Relaxed structures: Sb2Se2Te

Sheets with different numbers of (0001) layers were taken from layered Sb2Se2Te, stacked as in the bulk. Each sheet stands free in vacuum, and its atoms and in-plane lattice relaxed.

Sb2Se2Te (R3m), relaxed in PBE+D3(BJ) (GPAW):
{"group": "R3m", "cell": {"a": 4.101, "c": 28.548}, "sites": [["Sb", "3a", 0, 0, 0.4013], ["Sb", "3a", 0, 0, 0.6074], ["Se", "3a", 0, 0, 0.0032], ["Se", "3a", 0, 0, 0.2204], ["Te", "3a", 0, 0, 0.7968]]}

Sb2Se2Te (R3m), relaxed in PBE+D3 (VASP):
{"group": "R3m", "cell": {"a": 4.143, "c": 29.047}, "sites": [["Sb", "3a", 0, 0, 0.392], ["Sb", "3a", 0, 0, 0.5995], ["Se", "3a", 0, 0, 0.7775], ["Se", "3a", 0, 0, 0.9967], ["Te", "3a", 0, 0, 0.2052]]}

A sheet of Sb2Se2Te (R3m), 1 layer, relaxed in PBE+D3(BJ) (GPAW):
5
Lattice="4.0754 0 0 -2.0377 3.5294 0 0 0 19.9446" pbc="T T F"
Te 0 0 6.482
Sb 0 2.353 8.277
Se 2.038 1.176 10.101
Sb 0 0 11.943
Se 0 2.353 13.463

A sheet of Sb2Se2Te (R3m), 2 layers, relaxed in PBE+D3(BJ) (GPAW):
10
Lattice="4.0846 0 0 -2.0423 3.5373 0 0 0 29.4804" pbc="T T F"
Te 0 0 6.448
Sb 0 2.358 8.236
Se 2.042 1.179 10.06
Sb 0 0 11.887
Se 0 2.358 13.419
Te 2.042 1.179 16.067
Sb 0 0 17.862
Se 0 2.358 19.68
Sb 2.042 1.179 21.52
Se 0 0 23.03

A sheet of Sb2Se2Te (R3m), 3 layers, relaxed in PBE+D3(BJ) (GPAW):
15
Lattice="4.0885 0 0 -2.0442 3.5407 0 0 0 39.0162" pbc="T T F"
Te 0 0 6.436
Sb 0 2.36 8.219
Se 2.044 1.18 10.046
Sb 0 0 11.863
Se 0 2.36 13.397
Te 2.044 1.18 16.028
Sb 0 0 17.816
Se 0 2.36 19.643
Sb 2.044 1.18 21.463
Se 0 0 22.992
Te 0 2.36 25.625
Sb 2.044 1.18 27.418
Se 0 0 29.235
Sb 0 2.36 31.072
Se 2.044 1.18 32.582

A sheet of Sb2Se2Te (R3m), 3 layers, relaxed in PBE+D3 (VASP):
15
Lattice="4.1329 0 0 -2.0665 3.5792 0 0 0 39.0162" pbc="T T F"
Te 0 0 6.256
Sb 0 2.386 8.037
Se 2.066 1.193 9.87
Sb 0 0 11.702
Se 0 2.386 13.216
Te 2.066 1.193 16.029
Sb 0 0 17.812
Se 0 2.386 19.643
Sb 2.066 1.193 21.477
Se 0 0 22.987
Te 0 2.386 25.798
Sb 2.066 1.193 27.584
Se 0 0 29.41
Sb 0 2.386 31.257
Se 2.066 1.193 32.756
